Relaxed structures: Li2S

In Li2S, a fraction x of the Li atoms was replaced by Na. Every composition used one cell of 9 atoms with 6 of these sites, and the atoms and the lattice relaxed.

NaLiS (Imm2), relaxed in PBEsol (VASP):
{"group": "Imm2", "cell": {"a": 4.349, "b": 4.351, "c": 6.151}, "sites": [["Li", "2b", 0, 0.5, 0.7499], ["Na", "2b", 0, 0.5, 0.25], ["S", "2a", 0, 0, 0.0001]]}
